ZnTlAlS3Te (P1)

This crystal was derived from ZnGaAlSe3Te (P1) by replacing Ga by Tl, then replacing Se by S.

How was it computed?
The geometry is from HSE06 (our DFT code, 420 eV cutoff). Values from r2SCAN (our DFT code) and the machine-learned potential PET-OMat-S follow a separate relaxation.

Computing times, on virtual CPUs of a shared AMD EPYC server
Method | k-points | One run
HSE06 (our DFT code) | 4×4×3 | 2.3 min on 1 CPU
r2SCAN (our DFT code) | 5×5×4 | 85 s on 1 CPU
r2SCAN+rVV10 (our DFT code) | 5×5×4 | 38 s on 1 CPU
DD-r2SCANH (our DFT code) | 3×3×2 | 50 s on 1 CPU
PET-OMat-S | n/a | under 1 s on 1 CPU
One run is the wall time to compute the 7-atom cell from scratch, at fixed geometry with those k-points, plus any analysis of its bands, orbitals and charges, which differs between methods. One run of DD-r2SCANH (our DFT code) leaves out the run for its permittivity. Semilocal runs correct the energies, forces and stresses of HSE06 (our DFT code) for a coarse k-mesh, and a single run's time leaves them out.

Spin-orbit coupling is left out of the properties listed below, though the crystal holds Te and Tl. The formation energy's elemental references include the S8 molecule.

What does the calculation predict?
Property | HSE06 | r2SCAN | PET-OMat-S
Band gap (eV) | 1.77 | 1.16 | n/a
Formation energy (eV/atom) | −0.668 | −0.701 | −0.559
Volume per atom (Å³) | 25.57 | 25.46 | 26.04
Bulk modulus (GPa) | n/a | n/a | 34
Harmonic-mean electron mass (m_e) | n/a | 0.244 | n/a

In HSE06 the gap is direct. PBEsol in our DFT code disagrees on the band gap, giving 0.68 eV. TM in the program VASP has no result, as its relaxation didn't settle in 14 steps.

What is known of its stability?
At 0 K, HSE06 finds no imaginary vibration at the zone centre.

Where are the atoms?
The crystal is triclinic (P1). Its primitive cell in POSCAR format:
ZnTlAlS3Te
1.0
-5.5002 0.0528 0.0478
0.1242 -5.5634 0.0591
2.5486 2.5614 5.7996
Al Zn Tl S Te
1 1 1 3 1
Direct
0.4807 0.5192 0.0067
0.9986 0.0001 0.005
0.2303 0.7445 0.4891
0.1231 0.6292 0.7842
0.3635 0.359 0.2281
0.8251 0.8633 0.2275
0.6456 0.1727 0.7258